Relaxed structures: VHfTaO6

In VHfTaO6, every Hf atom was replaced by Nb or Mo. Each began in the structure of VHfTaO6, and the atoms and the lattice relaxed within its symmetry.

VHfTaO6 (P42nm), spin-polarized, relaxed in r2SCAN (VASP):
{"group": "P4_2nm", "cell": {"a": 4.729, "c": 9.298}, "sites": [["Hf", "2a", 0, 0, 0.9999], ["O", "4c", 0.1924, 0.1924, 0.4994], ["O", "4c", 0.198, 0.198, 0.1754], ["O", "4c", 0.2023, 0.2023, 0.8333], ["Ta", "2a", 0, 0, 0.3371], ["V", "2a", 0, 0, 0.6697]]}

VHfTaO6 (P42nm), spin-polarized, relaxed in PBEsol (VASP):
{"group": "P4_2nm", "cell": {"a": 4.727, "c": 9.18}, "sites": [["Hf", "2a", 0, 0, 0.9993], ["O", "4c", 0.1925, 0.1925, 0.5021], ["O", "4c", 0.1996, 0.1996, 0.1757], ["O", "4c", 0.2016, 0.2016, 0.8303], ["Ta", "2a", 0, 0, 0.3373], ["V", "2a", 0, 0, 0.6698]]}

VNbTaO6 (P42nm), spin-polarized, not the ground state, relaxed in PBEsol (VASP):
{"group": "P4_2nm", "cell": {"a": 4.757, "c": 8.945}, "sites": [["Nb", "2a", 0, 0, 0.9973], ["O", "4c", 0.1965, 0.1965, 0.1703], ["O", "4c", 0.2005, 0.2005, 0.5013], ["O", "4c", 0.2041, 0.2041, 0.8366], ["Ta", "2a", 0, 0, 0.3374], ["V", "2a", 0, 0, 0.6715]]}

VMoTaO6 (P42nm), not the ground state, relaxed in r2SCAN (VASP) (doubtful):
{"group": "P4_2nm", "cell": {"a": 4.818, "c": 8.492}, "sites": [["Mo", "2a", 0, 0, 0.9874], ["O", "4c", 0.2009, 0.2009, 0.5055], ["O", "4c", 0.2067, 0.2067, 0.1681], ["O", "4c", 0.2143, 0.2143, 0.8307], ["Ta", "2a", 0, 0, 0.3365], ["V", "2a", 0, 0, 0.6902]]}

VMoTaO6 (P42nm), not the ground state, relaxed in PBEsol (VASP) (doubtful):
{"group": "P4_2nm", "cell": {"a": 4.799, "c": 8.434}, "sites": [["Mo", "2a", 0, 0, 0.9919], ["O", "4c", 0.2016, 0.2016, 0.5064], ["O", "4c", 0.2101, 0.2101, 0.1672], ["O", "4c", 0.2122, 0.2122, 0.8306], ["Ta", "2a", 0, 0, 0.3349], ["V", "2a", 0, 0, 0.6875]]}
